Relaxed structures from a DFT study of interstitial Pd in NbO2 (I41/a)

They can include metastable forms and reference structures, such as a clean host or a free molecule. Learned potentials proposed many of the starting structures, and made any amorphous part.

A periodic cell (Nb32O64Pd, charge +2), relaxed in r2SCAN:
97
Lattice="-6.8629 -6.8629 -2.9952 -6.8629 6.8629 -2.9952 0 0 -11.981" pbc="T T T"
O -11.893 0.26 -16.456
Nb -8.839 4.805 -15.073
O -7.276 -5.095 -14.985
O -10.684 -1.677 -14.97
O -7.04 1.734 -14.961
O -10.205 1.789 -14.956
Nb -8.761 -1.678 -14.864
Pd -6.961 6.49 -14.708
Nb -5.21 -1.566 -13.67
Nb -8.611 1.932 -13.71
Nb -5.144 4.959 -13.587
O -8.679 -3.204 -13.459
O -8.612 -0.12 -13.515
O -12.025 0.397 -13.52
O -5.013 3.027 -13.481
O -5.203 -3.588 -13.437
O -5.125 0.349 -13.408
Nb -12.065 -1.551 -13.29
O -8.663 3.867 -13.307
Nb -5.384 -5.125 -12.15
Nb -8.458 -1.635 -12.202
O -3.052 1.682 -12.177
O -7.135 1.736 -12.087
O -7.345 -5.153 -12.034
O -3.856 -1.799 -11.993
O -6.551 -1.713 -11.97
O -6.54 5.257 -12.037
O -10.495 -1.657 -11.926
Nb -11.83 1.734 -11.879
O -9.853 1.712 -11.903
Nb -5.032 1.728 -11.783
Nb -8.491 5.221 -11.745
O -8.574 -2.998 -10.643
Nb -8.306 1.558 -10.565
O -5.194 -3.795 -10.52
O -5.225 0.123 -10.533
O -5.198 3.349 -10.542
O -8.505 3.63 -10.484
O -8.535 -0.368 -10.442
O -1.994 -0.291 -10.415
O -12.006 0.214 -10.428
Nb -2.135 1.642 -10.416
Nb -5.194 -1.835 -10.3
Nb -8.537 -4.945 -10.225
Nb -5.089 1.74 -9.182
Nb -11.829 1.722 -9.145
O -10.638 -1.732 -8.969
O -3.64 -1.701 -9.024
O -9.829 1.701 -9.032
O -6.954 -5.075 -8.929
Nb -8.726 -1.989 -8.935
O -6.718 -1.768 -8.916
O -7.194 1.674 -8.925
O -6.715 5.22 -8.872
O -3.143 1.814 -8.728
Nb -8.544 -4.971 -7.633
Nb -5.152 -1.574 -7.616
O -11.858 0.414 -7.551
Nb -5.155 5.046 -7.62
O -8.609 -0.356 -7.468
O -5.163 0.371 -7.499
O -5.258 3.109 -7.484
O -8.58 3.682 -7.541
O -5.04 -3.597 -7.418
O -1.694 -0.12 -7.434
Nb -8.625 1.599 -7.386
Nb -12.042 -1.592 -7.296
O -8.616 -3.032 -7.219
Nb -8.466 5.226 -6.278
Nb -1.881 -1.699 -6.121
O -7.054 -5.171 -6.026
O -10.493 -1.664 -6.006
O -6.567 -1.686 -6.037
O -7.236 1.719 -6.01
O -3.254 1.749 -6.007
O -10.037 1.753 -6.021
O -3.795 -1.698 -5.933
Nb -5.209 1.74 -5.871
O -6.551 5.196 -5.921
Nb -8.48 -1.63 -5.72
O -8.696 3.804 -4.799
Nb -8.492 -5.23 -4.711
O -5.182 -3.772 -4.559
O -1.751 -0.171 -4.565
O -5.192 0.176 -4.638
O -8.594 -3.18 -4.479
O -5.04 3.213 -4.499
O -8.624 -0.155 -4.424
Nb -5.178 -1.805 -4.335
Nb -8.644 1.889 -4.302
O -6.755 -1.703 -3.092
Nb -5.106 1.647 -3.147
O -3.646 -1.692 -3.001
O -3.104 1.664 -2.995
O -6.687 4.547 -3.007
Nb -5.194 -5.072 -2.889
O -1.83 -0.379 -1.63

A periodic cell (Nb32O64Pd, charge +4), relaxed in r2SCAN:
97
Lattice="-6.8629 -6.8629 -2.9952 -6.8629 6.8629 -2.9952 0 0 -11.981" pbc="T T T"
Nb -11.938 -1.57 -16.67
O -12.042 0.39 -16.24
Nb -8.675 -1.706 -15.131
O -7.083 -5.232 -14.982
Nb -8.634 4.771 -14.969
O -10.636 -1.645 -14.891
O -10.158 1.701 -14.927
Nb -5.056 -1.859 -13.685
Nb -8.514 1.796 -13.672
O -8.493 -3.184 -13.554
O -5.141 -3.854 -13.498
O -8.35 -0.319 -13.499
O -12.282 0.381 -13.514
O -5.05 3.256 -13.502
Nb -12.075 -1.642 -13.4
O -5.105 0.143 -13.432
O -8.554 3.749 -13.268
Nb -8.256 -1.927 -12.159
Nb -5.276 1.733 -12.192
O -6.476 5.169 -12.09
O -7.264 -4.993 -12.009
O -10.591 -2.293 -12.041
O -6.382 -1.777 -11.983
O -3.716 -1.799 -11.997
Pd -10.234 -0.352 -12.037
O -9.986 1.74 -12.026
O -7.201 1.701 -11.943
Nb -5.292 -4.978 -11.792
O -3.265 1.729 -11.832
Nb -8.388 5.177 -11.766
Nb -11.978 -1.717 -10.608
Nb -1.715 1.474 -10.583
O -8.52 -2.973 -10.485
O -1.683 -0.431 -10.549
O -5.308 3.129 -10.531
O -8.564 3.618 -10.503
O -5.107 -3.605 -10.417
O -8.407 -0.362 -10.433
O -12.264 0.266 -10.396
O -5.147 0.427 -10.421
Nb -8.654 -5.008 -10.337
Nb -5.049 -1.536 -10.348
Nb -8.574 1.654 -10.326
O -7.083 -4.939 -9.145
O -3.539 -1.594 -9.056
O -10.575 -1.685 -9.043
O -6.571 -1.662 -9.01
O -10.126 1.64 -8.961
O -3.093 1.743 -8.981
Nb -5.056 1.942 -9.035
O -7.068 1.657 -8.92
O -6.661 5.007 -8.869
Nb -5.148 -5.038 -8.805
Nb -8.637 -1.581 -8.849
O -12.033 0.364 -7.686
Nb -8.508 -5.048 -7.558
Nb -5.055 -1.491 -7.637
Nb -8.618 1.83 -7.605
O -8.445 -3.066 -7.539
O -8.534 -0.248 -7.47
O -1.647 -0.096 -7.485
O -8.61 3.782 -7.465
O -5.021 -3.493 -7.443
O -5.055 0.475 -7.444
O -5.206 3.053 -7.429
Nb -11.962 -1.601 -7.31
Nb -5.319 -5.042 -6.168
O -10.355 -1.712 -6.105
O -6.463 -1.658 -6.068
Nb -1.802 -1.679 -6.148
Nb -8.395 5.304 -6.122
Nb -11.914 1.369 -5.98
O -10.001 1.651 -5.989
O -7.225 1.755 -6.006
O -6.495 5.105 -5.952
O -7.274 -5.112 -5.875
O -3.737 -1.652 -5.927
O -3.203 1.85 -5.946
Nb -8.411 -1.703 -5.782
Nb -5.317 1.72 -5.765
O -8.617 3.807 -4.741
O -1.575 -0.205 -4.588
O -8.612 -3.266 -4.486
O -8.552 -0.171 -4.463
O -5.155 0.255 -4.511
O -5.09 3.167 -4.481
O -5.159 -3.815 -4.428
Nb -5.163 -1.879 -4.397
Nb -8.611 1.859 -4.301
O -3.601 -1.678 -3.082
O -6.967 1.742 -3.119
O -3.034 1.66 -3.066
O -6.669 5.057 -3.017
O -6.641 -1.767 -2.932
Nb -5.02 1.688 -2.845
O -1.743 -0.408 -1.508
Nb -1.789 1.598 -1.31

A periodic cell (Nb32O64Pd), relaxed in r2SCAN:
97
Lattice="-6.8629 -6.8629 -2.9952 -6.8629 6.8629 -2.9952 0 0 -11.981" pbc="T T T"
O -12.062 0.104 -16.49
O -7.066 1.867 -15.001
Nb -8.718 4.974 -14.994
O -10.608 -1.669 -14.946
O -10.229 1.671 -14.947
Nb -8.598 -1.669 -14.843
Nb -8.626 1.893 -13.716
Nb -5.117 4.957 -13.653
O -5.263 -3.621 -13.607
O -8.48 -3.301 -13.623
O -5.255 0.345 -13.575
Nb -5.298 -1.58 -13.529
O -8.457 -0.107 -13.52
O -12.243 0.451 -13.501
O -5.112 3.035 -13.409
Nb -11.967 -1.542 -13.345
O -8.577 3.828 -13.32
Nb -5.357 -5.179 -12.249
Nb -8.309 -1.761 -12.25
O -3.795 -1.786 -12.063
O -7.263 1.734 -12.072
O -10.445 -2.162 -12.048
O -3.294 1.656 -11.98
O -6.445 5.174 -12.019
O -7.298 -5.101 -11.947
O -9.995 1.942 -11.912
O -6.415 -1.714 -11.847
Nb -5.332 1.7 -11.794
Nb -8.366 5.209 -11.742
Pd -10.256 -0.211 -11.626
O -5.163 -3.784 -10.707
O -1.666 -0.395 -10.565
Nb -1.74 1.564 -10.565
O -8.532 -3.019 -10.532
O -5.135 0.131 -10.487
O -12.191 0.354 -10.485
O -5.274 3.259 -10.493
O -8.356 -0.318 -10.367
Nb -8.5 1.64 -10.372
O -8.458 3.673 -10.391
Nb -8.63 -4.927 -10.3
Nb -5.068 -1.862 -10.234
Nb -5.092 1.684 -9.162
Nb -5.131 -4.862 -9.045
O -6.664 -1.819 -8.974
O -10.6 -1.663 -9.045
O -3.486 -1.649 -8.984
O -10.092 1.652 -9.038
O -3.11 1.738 -8.965
O -7.093 -4.964 -8.864
O -6.649 5.188 -8.859
Nb -8.64 -1.734 -8.801
O -7.067 1.727 -8.821
Nb -5.069 -1.733 -7.645
Nb -8.658 1.908 -7.643
Nb -5.114 4.964 -7.606
O -8.572 -0.167 -7.478
O -1.632 -0.074 -7.485
O -11.982 0.268 -7.549
O -5.153 0.265 -7.501
O -5.195 3.048 -7.493
O -8.64 3.846 -7.461
O -5.141 -3.716 -7.257
O -8.635 -3.218 -7.298
Nb -11.953 -1.718 -7.31
Nb -8.389 -1.632 -6.093
Nb -1.753 -1.608 -6.127
O -10.013 1.695 -6.057
Nb -5.366 -5.26 -6.037
O -6.457 -1.698 -5.969
O -7.292 1.721 -6.018
O -3.326 1.733 -6.038
O -6.519 5.186 -6.012
O -7.292 -5.19 -5.939
O -10.425 -1.706 -5.945
O -3.729 -1.676 -5.95
Nb -11.97 1.643 -5.867
Nb -5.37 1.623 -5.915
Nb -8.435 5.257 -5.879
O -5.134 3.219 -4.718
O -8.654 3.688 -4.72
Nb -1.824 1.698 -4.647
O -5.145 -3.811 -4.52
O -8.594 -3.092 -4.495
O -8.587 -0.252 -4.51
O -5.172 0.198 -4.492
Nb -5.047 -1.875 -4.394
O -1.778 -0.275 -4.427
Nb -8.661 -5.007 -4.325
Nb -8.678 1.714 -4.349
O -6.613 -1.703 -3.232
Nb -5.08 1.774 -3.171
O -7.092 -5.244 -3.135
O -6.684 5.024 -3.068
O -3.709 -1.669 -2.96
O -3.148 1.692 -2.935
O -1.758 -0.289 -1.428

A periodic cell (Nb32O64Pd, charge +1, atomic moments summing to 0.9 μB), relaxed in r2SCAN:
97
Lattice="-6.8629 -6.8629 -2.9952 -6.8629 6.8629 -2.9952 0 0 -11.981" pbc="T T T"
O -12.088 0.103 -16.566
O -10.627 -1.688 -14.986
O -10.263 1.682 -15.012
O -7.075 1.877 -15.026
Nb -8.713 4.91 -14.954
Nb -8.631 -1.692 -14.851
Nb -8.667 1.904 -13.755
Nb -5.116 4.969 -13.657
O -5.275 -3.606 -13.595
O -8.476 -3.301 -13.606
Nb -5.263 -1.569 -13.567
O -8.488 -0.11 -13.588
O -12.204 0.442 -13.545
O -5.227 0.378 -13.55
Nb -11.984 -1.533 -13.362
O -5.119 3.005 -13.32
O -8.524 3.835 -13.293
Nb -5.375 -5.197 -12.291
Nb -8.311 -1.722 -12.276
O -7.269 1.691 -12.167
O -3.785 -1.782 -12.069
O -10.463 -2.078 -12.038
O -6.448 5.169 -12.037
O -7.313 -5.122 -11.873
O -6.415 -1.692 -11.885
O -3.267 1.657 -11.904
O -9.926 1.969 -11.938
Nb -5.342 1.673 -11.722
Nb -8.376 5.21 -11.716
Pd -10.233 -0.124 -11.542
O -5.18 -3.809 -10.752
O -8.523 -2.996 -10.65
O -1.654 -0.395 -10.575
Nb -8.314 1.616 -10.459
Nb -1.703 1.552 -10.473
O -5.254 3.276 -10.5
O -5.116 0.102 -10.444
O -12.146 0.365 -10.368
O -8.424 3.633 -10.364
Nb -8.666 -4.93 -10.257
Nb -5.06 -1.888 -10.253
O -8.324 -0.357 -10.322
Nb -5.097 -4.845 -9.072
Nb -5.175 1.687 -9.131
O -10.593 -1.807 -8.991
O -3.461 -1.683 -9.021
O -9.958 1.631 -8.985
O -3.142 1.739 -8.97
O -7.039 -4.952 -8.892
Nb -8.624 -1.937 -8.929
O -6.649 -1.919 -8.922
O -6.639 5.189 -8.853
O -7.158 1.705 -8.709
Nb -8.652 -5 -7.657
Nb -5.021 -1.92 -7.672
O -5.149 0.154 -7.577
Nb -5.12 5.116 -7.595
O -8.557 -0.326 -7.495
O -11.974 0.156 -7.499
Nb -8.736 1.872 -7.514
O -5.209 3.11 -7.468
O -1.652 -0.083 -7.414
O -8.631 3.811 -7.449
O -5.051 -3.868 -7.267
O -8.574 -3.072 -7.205
Nb -5.327 1.557 -6.229
Nb -1.762 -1.642 -6.125
O -10.441 -1.681 -6.007
O -6.456 -1.69 -6.043
O -3.733 -1.691 -5.956
O -10.046 1.66 -6.029
O -7.277 1.658 -5.96
O -6.529 5.155 -5.988
O -7.268 -5.165 -5.924
Nb -8.401 -1.497 -5.945
O -3.364 1.681 -5.93
Nb -5.359 -5.26 -5.826
O -8.683 3.814 -4.755
O -5.205 3.019 -4.715
O -5.119 -3.702 -4.515
O -8.622 -3.094 -4.508
O -8.614 -0.216 -4.474
O -1.732 -0.211 -4.488
O -5.197 0.369 -4.508
Nb -5.084 -1.672 -4.419
Nb -8.682 1.866 -4.353
Nb -5.105 4.978 -4.335
O -7.171 -5.219 -3.214
O -6.646 -1.673 -3.241
O -6.705 5.024 -3.092
O -3.701 -1.61 -3.001
Nb -1.584 -1.485 -2.994
O -3.146 1.724 -2.972
Nb -5.108 1.918 -3.041
Nb -5.223 -5.19 -2.935
O -1.768 -0.306 -1.465
Nb -1.884 1.835 -1.352

A periodic cell (Nb32O64Pd, charge +3, atomic moments summing to 0.9 μB), relaxed in r2SCAN:
97
Lattice="-6.8629 -6.8629 -2.9952 -6.8629 6.8629 -2.9952 0 0 -11.981" pbc="T T T"
O -12.026 0.115 -16.438
O -10.636 -1.695 -14.981
O -10.144 1.739 -14.964
Nb -8.717 -1.63 -14.862
O -7.077 1.73 -14.907
O -6.704 5.052 -14.832
Nb -5.136 -1.605 -13.676
Nb -8.626 1.906 -13.655
O -8.47 -3.225 -13.61
O -11.992 0.326 -13.559
Nb -5.125 4.958 -13.607
Nb -8.417 -5.254 -13.489
O -5.161 -3.597 -13.462
O -8.516 -0.126 -13.43
O -5.15 0.339 -13.387
O -5.082 3.016 -13.404
O -8.665 3.821 -13.444
Nb -12.009 -1.612 -13.299
Nb -5.302 -5.18 -12.191
Nb -8.454 -1.716 -12.216
Nb -1.786 -1.74 -12.188
O -10.427 -1.77 -11.961
O -6.464 -1.771 -11.994
O -3.755 -1.806 -12.002
O -7.253 1.905 -12.023
O -6.528 5.137 -11.982
O -9.925 1.663 -11.949
O -3.167 1.785 -11.905
Nb -8.451 5.208 -11.863
O -7.232 -5.147 -11.823
Nb -11.914 1.55 -11.848
Nb -5.264 1.659 -11.772
O -8.52 -3.046 -10.568
O -1.726 -0.311 -10.59
O -5.131 3.253 -10.556
Nb -5.07 -1.988 -10.488
O -8.702 -0.375 -10.495
Nb -8.541 1.683 -10.475
O -8.672 3.694 -10.512
O -5.114 -3.891 -10.405
O -4.696 0.217 -10.395
O -11.848 0.165 -10.282
Nb -8.592 -4.978 -10.246
Pd -6.649 -0.046 -9.866
O -3.677 -1.78 -8.986
O -9.914 1.708 -8.997
Nb -4.948 1.825 -9.046
O -3.02 1.884 -9.005
O -7.033 -5.227 -8.938
O -6.595 -2.056 -8.86
O -10.646 -1.843 -8.884
Nb -8.747 -1.839 -8.905
O -7.278 1.944 -8.914
O -6.706 5.198 -8.912
Nb -5.122 5.055 -7.656
Nb -5.107 -1.619 -7.558
O -8.507 -0.24 -7.602
O -1.826 -0.116 -7.579
O -5.009 -3.727 -7.513
O -12 0.334 -7.51
O -5.174 0.353 -7.54
O -8.631 3.814 -7.536
Nb -8.702 1.901 -7.392
O -5.175 3.102 -7.413
O -8.642 -3.24 -7.297
Nb -12.078 -1.598 -7.321
Nb -1.81 -1.62 -6.161
Nb -5.313 -5.144 -6.089
Nb -8.461 -1.651 -6.137
O -7.253 1.661 -6.064
O -6.499 5.183 -6.055
O -7.212 -5.143 -6.005
O -6.49 -1.765 -6.037
O -10.509 -1.716 -6.012
O -3.794 -1.708 -6.003
O -10.053 1.686 -5.993
O -3.321 1.717 -6.028
Nb -8.423 5.207 -5.869
Nb -5.272 1.713 -5.798
O -8.578 3.6 -4.667
O -8.615 -0.302 -4.574
Nb -1.765 1.656 -4.639
O -5.093 -3.81 -4.528
O -8.583 -3.029 -4.528
O -1.781 -0.299 -4.473
O -5.208 0.156 -4.545
O -5.271 3.236 -4.5
Nb -8.723 -4.965 -4.37
Nb -5.135 -1.863 -4.341
Nb -8.606 1.648 -4.336
O -7.137 -5.136 -3.22
O -6.677 -1.675 -3.07
O -3.605 -1.711 -3.064
Nb -5.08 1.681 -3.125
O -3.136 1.684 -2.956
Nb -5.227 -5.176 -2.816
O -1.737 -0.15 -1.52

A periodic cell (Nb32O64Pd, charge +4), relaxed in HSE06:
97
Lattice="-6.8629 -6.8629 -2.9952 -6.8629 6.8629 -2.9952 0 0 -11.981" pbc="T T T"
Nb -11.97 -1.577 -16.691
O -12.028 0.381 -16.258
Nb -8.71 -1.69 -15.133
O -7.068 -5.243 -14.981
Nb -8.659 4.758 -14.968
O -10.626 -1.657 -14.911
O -10.154 1.719 -14.933
Nb -5.069 -1.859 -13.711
Nb -8.523 1.822 -13.701
O -5.142 -3.848 -13.481
O -8.463 -3.117 -13.518
O -8.356 -0.359 -13.502
O -12.231 0.407 -13.526
O -5.064 3.231 -13.493
Nb -12.051 -1.625 -13.362
O -5.095 0.154 -13.448
O -8.56 3.759 -13.277
Nb -5.285 1.714 -12.185
Nb -8.22 -1.927 -12.137
O -7.24 -5.027 -12.018
O -10.616 -2.259 -12.038
O -6.383 -1.762 -11.979
O -3.699 -1.813 -11.986
Pd -10.174 -0.349 -12.027
O -7.174 1.705 -11.956
O -9.988 1.766 -12.014
O -6.505 5.171 -12.046
O -3.228 1.715 -11.883
Nb -5.288 -4.995 -11.82
Nb -8.387 5.166 -11.764
Nb -12 -1.705 -10.661
Nb -1.699 1.453 -10.623
O -8.506 -2.983 -10.507
O -1.706 -0.413 -10.521
O -5.248 3.092 -10.481
O -8.556 3.642 -10.482
O -5.148 -3.656 -10.445
O -8.415 -0.343 -10.384
O -12.223 0.29 -10.401
O -5.121 0.391 -10.411
Nb -8.598 -5.026 -10.31
Nb -5.059 -1.558 -10.305
Nb -8.549 1.661 -10.29
O -7.071 -4.993 -9.051
O -10.582 -1.677 -9.049
O -6.581 -1.68 -9.003
O -3.575 -1.645 -9.001
O -10.099 1.686 -8.972
O -3.077 1.748 -8.988
Nb -4.992 1.908 -9.03
O -7.069 1.703 -8.932
O -6.668 5.06 -8.921
Nb -5.096 -5.046 -8.789
Nb -8.688 -1.591 -8.844
O -12.014 0.37 -7.666
Nb -8.58 -5.056 -7.617
O -8.506 -3.07 -7.561
Nb -5.105 -1.498 -7.644
Nb -8.599 1.865 -7.629
O -8.553 -0.267 -7.52
O -1.67 -0.117 -7.495
O -5.1 0.45 -7.462
O -5.198 3.041 -7.482
O -8.595 3.803 -7.482
O -5.096 -3.527 -7.431
Nb -11.976 -1.587 -7.27
Nb -5.332 -5.057 -6.156
Nb -1.844 -1.673 -6.156
O -10.363 -1.708 -6.076
Nb -8.38 5.312 -6.074
O -6.498 -1.662 -6.034
O -3.741 -1.663 -5.961
Nb -11.874 1.353 -5.973
O -10.004 1.651 -5.993
O -7.215 1.76 -6.011
O -3.219 1.832 -5.995
O -6.515 5.133 -5.979
O -7.251 -5.109 -5.939
Nb -8.428 -1.694 -5.764
Nb -5.328 1.732 -5.781
O -8.613 3.806 -4.734
O -8.575 -3.245 -4.459
O -1.637 -0.248 -4.533
O -5.148 0.325 -4.545
O -5.117 3.136 -4.508
O -5.147 -3.805 -4.448
Nb -5.148 -1.905 -4.377
O -8.554 -0.178 -4.441
Nb -8.59 1.862 -4.268
O -3.621 -1.692 -3.083
O -6.959 1.745 -3.079
O -6.618 -1.748 -2.989
O -3.056 1.687 -3.042
O -6.698 5.076 -3.017
Nb -5.014 1.696 -2.813
O -1.731 -0.402 -1.539
Nb -1.747 1.63 -1.316

A periodic cell (Nb32O64Pd, charge +2), relaxed in HSE06:
97
Lattice="-6.8629 -6.8629 -2.9952 -6.8629 6.8629 -2.9952 0 0 -11.981" pbc="T T T"
O -11.927 0.27 -16.449
O -7.26 -5.071 -15.053
Nb -8.821 4.732 -15.051
O -10.649 -1.68 -14.981
O -7.013 1.75 -14.973
O -10.19 1.768 -14.986
Nb -8.755 -1.682 -14.834
Pd -7.02 6.492 -14.634
Nb -5.173 -1.553 -13.678
Nb -8.611 1.913 -13.744
Nb -5.141 4.948 -13.593
O -5.172 -3.604 -13.457
O -8.67 -3.191 -13.455
O -8.586 -0.135 -13.523
O -12.034 0.373 -13.497
O -5.034 3.045 -13.455
O -5.11 0.335 -13.449
Nb -12.049 -1.555 -13.284
O -8.669 3.845 -13.312
Nb -8.439 -1.641 -12.212
O -3.031 1.687 -12.178
Nb -5.387 -5.115 -12.138
O -7.315 -5.121 -12.016
O -3.799 -1.802 -12.001
O -6.559 -1.713 -11.992
O -7.161 1.718 -11.988
O -6.555 5.216 -12.011
O -10.503 -1.658 -11.947
O -9.89 1.715 -11.92
Nb -11.874 1.725 -11.823
Nb -4.988 1.717 -11.765
Nb -8.478 5.216 -11.736
O -8.584 -3.002 -10.65
Nb -8.394 1.539 -10.602
O -5.163 -3.774 -10.494
O -8.563 -0.356 -10.472
O -5.194 0.123 -10.522
O -5.172 3.328 -10.532
O -8.557 3.65 -10.484
O -11.991 0.214 -10.412
Nb -2.14 1.654 -10.411
Nb -5.185 -1.834 -10.288
O -1.998 -0.219 -10.317
Nb -8.563 -4.95 -10.218
Nb -5.052 1.737 -9.207
Nb -11.854 1.723 -9.14
O -6.973 -5.078 -8.954
Nb -8.737 -2.026 -8.966
O -10.603 -1.749 -8.95
O -3.658 -1.715 -8.979
O -9.879 1.703 -8.986
O -7.273 1.681 -8.989
O -6.72 -1.759 -8.944
O -6.7 5.2 -8.916
O -3.144 1.818 -8.741
Nb -8.559 -4.95 -7.696
Nb -5.158 5.025 -7.651
Nb -5.179 -1.554 -7.643
O -11.933 0.396 -7.54
O -5.21 0.354 -7.523
O -5.226 3.125 -7.493
O -8.582 3.74 -7.5
O -5.107 -3.62 -7.432
O -8.607 -0.332 -7.421
O -1.714 -0.146 -7.428
Nb -8.609 1.591 -7.41
O -8.576 -3.011 -7.26
Nb -12.035 -1.581 -7.262
Nb -8.43 5.242 -6.271
Nb -1.899 -1.708 -6.155
O -10.002 1.742 -6.051
O -7.117 -5.145 -6.002
O -10.498 -1.698 -5.982
O -6.577 -1.678 -6.015
O -3.799 -1.69 -5.97
O -7.257 1.734 -6.045
O -3.29 1.731 -6.004
Nb -5.208 1.725 -5.851
O -6.557 5.187 -5.944
Nb -8.454 -1.626 -5.732
O -8.685 3.813 -4.775
O -1.724 -0.218 -4.554
O -5.186 0.191 -4.567
O -5.16 -3.761 -4.533
O -8.57 -3.125 -4.521
O -5.09 3.223 -4.535
O -8.579 -0.205 -4.446
Nb -5.17 -1.825 -4.326
Nb -8.629 1.891 -4.282
Nb -5.098 1.699 -3.172
O -6.711 -1.71 -3.047
O -3.654 -1.692 -3.025
O -3.058 1.731 -2.989
O -6.661 4.573 -3.011
Nb -5.176 -5.089 -2.853
O -1.802 -0.354 -1.691
Nb -1.619 1.615 -1.695

A periodic cell (Nb32O64Pd), relaxed in HSE06:
97
Lattice="-6.8629 -6.8629 -2.9952 -6.8629 6.8629 -2.9952 0 0 -11.981" pbc="T T T"
O -12.003 0.158 -16.492
O -7.068 -5.153 -15.042
O -10.119 1.697 -14.968
O -7.058 1.751 -14.964
O -10.637 -1.695 -14.927
Nb -8.719 -1.714 -14.818
Nb -5.129 -1.574 -13.656
Nb -8.584 1.898 -13.678
Nb -5.152 4.97 -13.622
O -5.138 -3.635 -13.489
O -8.506 -3.259 -13.515
O -8.502 -0.189 -13.503
O -5.156 0.327 -13.513
O -12.141 0.456 -13.506
O -5.143 3.066 -13.479
O -8.56 3.787 -13.488
Nb -12.016 -1.522 -13.259
Nb -5.343 -5.183 -12.215
Nb -8.343 -1.757 -12.188
Nb -1.861 -1.706 -12.172
O -7.249 -5.118 -12.003
O -10.51 -2.161 -12.015
O -6.472 -1.743 -12
O -3.746 -1.714 -11.974
O -7.235 1.72 -12.029
O -3.277 1.718 -12.004
O -10.022 1.941 -11.953
O -6.492 5.178 -11.985
Nb -5.33 1.714 -11.807
Nb -8.423 5.186 -11.804
Pd -10.326 -0.224 -11.543
O -5.158 -3.777 -10.705
Nb -1.735 1.568 -10.666
O -8.566 -3.066 -10.494
O -1.682 -0.33 -10.509
O -5.186 0.173 -10.496
O -5.241 3.235 -10.497
O -8.478 3.657 -10.49
O -8.393 -0.294 -10.417
O -12.188 0.489 -10.441
Nb -8.615 -4.971 -10.347
Nb -5.124 -1.847 -10.259
Nb -8.56 1.645 -10.297
Nb -5.034 1.69 -9.179
O -7.089 -4.99 -8.957
Nb -5.111 -4.737 -9.013
O -6.721 -1.762 -8.998
O -10.653 -1.674 -9.006
O -3.531 -1.685 -9.028
O -10.102 1.694 -8.983
O -3.104 1.722 -8.997
O -7.058 1.719 -8.907
O -6.676 5.166 -8.898
Nb -8.679 -1.701 -8.789
Nb -5.119 -1.719 -7.69
Nb -8.6 1.881 -7.658
Nb -5.169 4.924 -7.604
O -1.65 -0.144 -7.499
O -12.038 0.313 -7.507
O -5.153 0.263 -7.519
O -5.211 3.038 -7.507
O -8.587 3.785 -7.47
O -8.651 -3.235 -7.424
O -8.616 -0.182 -7.441
O -5.165 -3.717 -7.258
Nb -11.999 -1.694 -7.292
Nb -1.844 -1.676 -6.166
Nb -8.418 -1.702 -6.148
O -3.285 1.745 -6.065
Nb -5.378 -5.237 -5.978
O -7.27 -5.109 -5.98
O -6.529 -1.725 -5.971
O -3.737 -1.729 -5.973
O -9.97 1.723 -5.992
O -7.232 1.7 -6.002
O -6.517 5.178 -6.003
O -10.492 -1.71 -5.945
Nb -5.325 1.641 -5.885
Nb -11.883 1.702 -5.829
Nb -8.439 5.163 -5.829
Nb -1.783 1.605 -4.692
O -5.175 3.224 -4.61
O -5.162 -3.792 -4.492
O -8.604 -3.08 -4.499
O -8.571 -0.325 -4.485
O -1.728 -0.29 -4.477
O -5.165 0.162 -4.54
O -8.565 3.626 -4.541
Nb -8.622 -4.991 -4.318
Nb -5.138 -1.852 -4.331
Nb -8.604 1.585 -4.332
Nb -5.032 1.705 -3.194
O -6.652 -1.732 -3.029
O -3.608 -1.714 -3.05
O -3.142 1.719 -2.992
O -6.668 5.131 -2.96
O -1.717 -0.17 -1.544
